Relaxed structures: Ta2AsP

The amount of Hf in Ta2AsP was varied, by putting it in place of one Ta atom (next to 2 As and 4 P) in cells of 36, 20 and 8 atoms. In each cell the atoms and the lattice relaxed.

Hf substituting for Ta (next to 2 As and 4 P) in Ta2AsP (Imm2), 5.56% Hf, relaxed in PBE:
{"group": "Imm2", "cell": {"a": 10.157, "b": 10.271, "c": 11.623}, "sites": [["As", "2b", 0, 0.5, 0.3327], ["As", "4c", 0.166, 0, 0.8321], ["As", "4d", 0, 0.1683, 0.3324], ["As", "8e", 0.1672, 0.3339, 0.8335], ["Hf", "2a", 0, 0, 0.505], ["P", "2a", 0, 0, 0.0828], ["P", "4c", 0.1671, 0.5, 0.5824], ["P", "4d", 0, 0.3332, 0.0822], ["P", "8e", 0.1688, 0.1697, 0.5833], ["Ta", "2b", 0, 0.5, 0.7449], ["Ta", "4c", 0.1669, 0, 0.2444], ["Ta", "4c", 0.1671, 0.5, 0.005], ["Ta", "4d", 0, 0.1681, 0.7457], ["Ta", "4d", 0, 0.3345, 0.5044], ["Ta", "8e", 0.1659, 0.1659, 0.0044], ["Ta", "8e", 0.1663, 0.3331, 0.2449]]}

Hf substituting for Ta (next to 2 As and 4 P) in Ta2AsP (Imm2), 10% Hf, relaxed in PBE:
20
Lattice="-3.4304 6.7801 0 -6.8603 -3.3897 0 1.7149 5.0849 5.8263" pbc="T T T"
Ta -5.157 -1.686 0.058
Ta -8.579 1.705 0.051
Hf -5.145 1.695 0.052
Ta -1.712 1.686 0.051
Ta -5.134 5.077 0.058
P -6.891 -0.021 0.97
P -3.406 -0.023 0.969
P -6.884 3.414 0.969
P -3.4 3.411 0.97
P -3.43 6.78 0.966
Ta -6.866 1.692 2.853
Ta -3.425 1.698 2.853
Ta -6.861 5.085 2.851
Ta -3.423 5.082 2.851
Ta -3.438 8.479 2.851
As -5.143 3.39 3.875
As -1.715 3.39 3.893
As -8.578 6.78 3.875
As -5.163 6.78 3.871
As -1.698 6.78 3.871

Hf substituting for Ta (next to 2 As and 4 P) in Ta2AsP (Imm2), 25% Hf, relaxed in PBE:
8
Lattice="3.4654 3.3992 0 -3.4658 3.3997 0 1.7329 -1.6998 5.866" pbc="T T T"
Hf -1.733 1.7 0.04
Ta 1.733 1.7 0.054
P 0 0 1
P 0 3.399 0.984
Ta 0.012 1.71 2.868
Ta -0.012 5.089 2.868
As 1.763 -0.01 3.898
As 1.703 3.409 3.898
